Relaxed structures: InGa2BAs4

In InGa2BAs4, every As atom was replaced by P or Sb. Each began in the structure of InGa2BAs4, and the atoms and the lattice relaxed within its symmetry.

InGa2BAs4 (R3m), relaxed in LDA (SIESTA):
{"group": "R3m", "cell": {"a": 3.919, "c": 38.93}, "sites": [["As", "3a", 0, 0, 0.1984], ["As", "3a", 0, 0, 0.4361], ["As", "3a", 0, 0, 0.6848], ["As", "3a", 0, 0, 0.9334], ["B", "3a", 0, 0, 0.2511], ["Ga", "3a", 0, 0, 0.7473], ["Ga", "3a", 0, 0, 0.9961], ["In", "3a", 0, 0, 0.5027]]}

InGa2BP4 (R3m), relaxed in HISS (our DFT code):
{"group": "R3m", "cell": {"a": 3.759, "c": 37.393}, "sites": [["B", "3a", 0, 0, 0.2507], ["Ga", "3a", 0, 0, 0.7472], ["Ga", "3a", 0, 0, 0.996], ["In", "3a", 0, 0, 0.5031], ["P", "3a", 0, 0, 0.1988], ["P", "3a", 0, 0, 0.4361], ["P", "3a", 0, 0, 0.6848], ["P", "3a", 0, 0, 0.9334]]}

InGa2BP4 (R3m), relaxed in HSE06 (our DFT code):
{"group": "R3m", "cell": {"a": 3.78, "c": 37.623}, "sites": [["B", "3a", 0, 0, 0.2507], ["Ga", "3a", 0, 0, 0.7472], ["Ga", "3a", 0, 0, 0.9959], ["In", "3a", 0, 0, 0.5031], ["P", "3a", 0, 0, 0.199], ["P", "3a", 0, 0, 0.4362], ["P", "3a", 0, 0, 0.6848], ["P", "3a", 0, 0, 0.9332]]}

InGa2BSb4 (R3m), relaxed in HISS (our DFT code):
{"group": "R3m", "cell": {"a": 4.226, "c": 41.976}, "sites": [["B", "3a", 0, 0, 0.2511], ["Ga", "3a", 0, 0, 0.7476], ["Ga", "3a", 0, 0, 0.9964], ["In", "3a", 0, 0, 0.5026], ["Sb", "3a", 0, 0, 0.1972], ["Sb", "3a", 0, 0, 0.4363], ["Sb", "3a", 0, 0, 0.685], ["Sb", "3a", 0, 0, 0.9337]]}

InGa2BSb4 (R3m), relaxed in HSE06 (our DFT code):
{"group": "R3m", "cell": {"a": 4.251, "c": 42.264}, "sites": [["B", "3a", 0, 0, 0.2511], ["Ga", "3a", 0, 0, 0.7476], ["Ga", "3a", 0, 0, 0.9963], ["In", "3a", 0, 0, 0.5026], ["Sb", "3a", 0, 0, 0.1974], ["Sb", "3a", 0, 0, 0.4364], ["Sb", "3a", 0, 0, 0.685], ["Sb", "3a", 0, 0, 0.9336]]}

InGa2BSb4 (R3m), relaxed in LDA (SIESTA):
{"group": "R3m", "cell": {"a": 4.22, "c": 41.963}, "sites": [["B", "3a", 0, 0, 0.2515], ["Ga", "3a", 0, 0, 0.7475], ["Ga", "3a", 0, 0, 0.9963], ["In", "3a", 0, 0, 0.5024], ["Sb", "3a", 0, 0, 0.1974], ["Sb", "3a", 0, 0, 0.4363], ["Sb", "3a", 0, 0, 0.685], ["Sb", "3a", 0, 0, 0.9336]]}

InGa2BP4 (R3m), held on the lattice of InGa2BAs4, relaxed in HISS (our DFT code):
{"group": "R3m", "cell": {"a": 3.913, "c": 38.85}, "sites": [["B", "3a", 0, 0, 0.2495], ["Ga", "3a", 0, 0, 0.7476], ["Ga", "3a", 0, 0, 0.9962], ["In", "3a", 0, 0, 0.504], ["P", "3a", 0, 0, 0.1984], ["P", "3a", 0, 0, 0.4363], ["P", "3a", 0, 0, 0.6848], ["P", "3a", 0, 0, 0.9333]]}

InGa2BP4 (R3m), held on the lattice of InGa2BAs4, relaxed in HSE06 (our DFT code):
{"group": "R3m", "cell": {"a": 3.939, "c": 39.124}, "sites": [["B", "3a", 0, 0, 0.2494], ["Ga", "3a", 0, 0, 0.7476], ["Ga", "3a", 0, 0, 0.9961], ["In", "3a", 0, 0, 0.5041], ["P", "3a", 0, 0, 0.1986], ["P", "3a", 0, 0, 0.4364], ["P", "3a", 0, 0, 0.6848], ["P", "3a", 0, 0, 0.9331]]}
